Crystal record: Ru3ZnGa2 (P4/mmm)

This crystal was derived from Ir3ZnGa2 (P4/mmm) by replacing Ir by Ru.

Structure relaxed by r2SCAN in our DFT code. Relaxed separately: the hybrid HSE06 (our DFT code), PBEsol (our DFT code) and the machine-learned potential PET-OMat-S.

Computing times, on virtual CPUs of a shared AMD EPYC server
Method | k-points | One run
r2SCAN (our DFT code) | 14×14×5 | 60 s on 1 CPU
PBEsol (our DFT code) | 14×14×5 | 42 s on 1 CPU
v2-sregTM (VASP) | 14×14×5 | not given
SCAN (VASP) | 14×14×5 | not given
HSE06 (our DFT code) | 11×11×4 | 34 s on 6 CPUs
PET-OMat-S | n/a | under 1 s on 1 CPU
One run is the wall time to compute the 6-atom cell from scratch, at fixed geometry with those k-points, plus any analysis of its bands, orbitals and charges, which differs between methods.

HSE06 tends to make a metal's bands too wide and its moments too large, so a GGA is often nearer to measurement. The density of states is a broadened average over interpolated bands, and can be 20% or more from the value at the Fermi level itself.

Property | Method and value
Formation energy (eV/atom) | r2SCAN gives −0.180, HSE06 gives −0.229, PBEsol gives −0.156, PET-OMat-S gives −0.121
Volume per atom (Å³) | r2SCAN gives 13.46, HSE06 gives 13.44, PBEsol gives 13.32, PET-OMat-S gives 13.90
Bulk modulus (GPa) | HSE06 gives 213, PBEsol gives 220, PET-OMat-S gives 188
Density of states at E_F (states/eV per atom) | r2SCAN gives 1.04, HSE06 gives 0.87, PBEsol gives 1.08
Shear modulus (GPa) | HSE06 gives 82, PBEsol gives 97, PET-OMat-S gives 76
Debye temperature from elasticity (K) | HSE06 gives 393, PBEsol gives 426, PET-OMat-S gives 381
Highest phonon at Γ (cm⁻¹) | r2SCAN gives 233, HSE06 gives 233, PBEsol gives 237, PET-OMat-S gives 222

It has no band gap in r2SCAN, and the states at the Fermi level are mainly Ru d. It has none in HSE06 either.

At 0 K, r2SCAN finds no imaginary vibration at the zone centre, though PET-OMat-S finds it unstable, with imaginary vibration in a supercell of 24 atoms (down to 31i cm⁻¹).

The crystal is tetragonal (P4/mmm). Its primitive cell in POSCAR format:
Ru3ZnGa2
1.0
2.9958 0 0
0 2.9958 0
0 0 9.0003
Zn Ga Ru
1 2 3
Direct
0.5 0.5 0.5
0.5 0.5 0.1676
0.5 0.5 0.8324
0 0 0
0 0 0.3285
0 0 0.6715